Relaxed structures: GeTe

Biaxial strain was applied to GeTe in the (0001) plane. Positive strain is tensile. The atoms and the rest of the lattice relaxed, so that the only stress is the imposed one.

GeTe (R3m), -1.5% biaxial strain in the (0001) plane, relaxed in PBEsol (VASP):
{"group": "R3m", "cell": {"a": 4.101, "c": 10.632}, "sites": [["Ge", "3a", 0, 0, 0.9982], ["Te", "3a", 0, 0, 0.5228]]}

GeTe (R3m), -0.75% biaxial strain in the (0001) plane, relaxed in PBEsol (VASP):
{"group": "R3m", "cell": {"a": 4.132, "c": 10.557}, "sites": [["Ge", "3a", 0, 0, 0.0017], ["Te", "3a", 0, 0, 0.4773]]}

GeTe (R3m), +0.75% biaxial strain in the (0001) plane, relaxed in PBEsol (VASP):
{"group": "R3m", "cell": {"a": 4.194, "c": 10.404}, "sites": [["Ge", "3a", 0, 0, 0.0015], ["Te", "3a", 0, 0, 0.4775]]}

GeTe (R3m), +1.5% biaxial strain in the (0001) plane, relaxed in PBEsol (VASP):
{"group": "R3m", "cell": {"a": 4.225, "c": 10.342}, "sites": [["Ge", "3a", 0, 0, 0.0015], ["Te", "3a", 0, 0, 0.4775]]}

GeTe (R3m), +1.5% biaxial strain in the (0001) plane, other dimensions held, relaxed in PBEsol (VASP):
{"group": "R3m", "cell": {"a": 4.225, "c": 10.484}, "sites": [["Ge", "3a", 0, 0, 0.0026], ["Te", "3a", 0, 0, 0.4764]]}
